Relaxed structures: Ni6InSn

In Ni6InSn, a fraction x of the Ni atoms was replaced by Pd. Every composition used one cell of 8 atoms with 6 of these sites, and the atoms and the lattice relaxed.

Ni6InSn (P-6m2), relaxed in PBEsol (VASP):
{"group": "P-6m2", "cell": {"a": 5.247, "c": 4.176}, "sites": [["In", "1a", 0, 0, 0], ["Ni", "3j", 0.5084, 0.0168, 0], ["Ni", "3k", 0.3511, 0.1756, 0.5], ["Sn", "1d", "1/3", "2/3", 0.5]]}

Ni4Pd2InSn (Amm2), relaxed in PBEsol (VASP):
{"group": "Amm2", "cell": {"a": 4.303, "b": 5.443, "c": 9.279}, "sites": [["In", "2a", 0, 0, 0.9922], ["Ni", "4d", 0, 0.2394, 0.2541], ["Ni", "4e", 0.5, 0.2385, 0.412], ["Pd", "2a", 0, 0, 0.4981], ["Pd", "2b", 0.5, 0, 0.1687], ["Sn", "2b", 0.5, 0, 0.6755]]}

Ni3Pd3InSn (Pm), relaxed in PBEsol (VASP):
{"group": "Pm", "cell": {"a": 5.455, "b": 4.368, "c": 5.473, "beta": 119.64}, "sites": [["In", "1a", 0.0024, 0, 0.9933], ["Ni", "1a", 0.9839, 0, 0.4978], ["Ni", "1b", 0.351, 0.5, 0.1796], ["Ni", "1b", 0.8284, 0.5, 0.6511], ["Pd", "1a", 0.4979, 0, 0.004], ["Pd", "1a", 0.5028, 0, 0.4974], ["Pd", "1b", 0.8429, 0.5, 0.1758], ["Sn", "1b", 0.324, 0.5, 0.6675]]}

NiPd5InSn (Amm2), relaxed in PBEsol (VASP):
{"group": "Amm2", "cell": {"a": 4.486, "b": 5.603, "c": 9.676}, "sites": [["In", "2a", 0, 0, 0.9988], ["Ni", "2b", 0.5, 0, 0.8253], ["Pd", "2a", 0, 0, 0.5026], ["Pd", "4d", 0, 0.2434, 0.7529], ["Pd", "4e", 0.5, 0.2497, 0.5836], ["Sn", "2b", 0.5, 0, 0.3334]]}

Pd6InSn (P-6m2), relaxed in PBEsol (VASP):
{"group": "P-6m2", "cell": {"a": 5.648, "c": 4.537}, "sites": [["In", "1a", 0, 0, 0], ["Pd", "3j", 0.5011, 0.0022, 0], ["Pd", "3k", 0.3361, 0.1681, 0.5], ["Sn", "1d", "1/3", "2/3", 0.5]]}
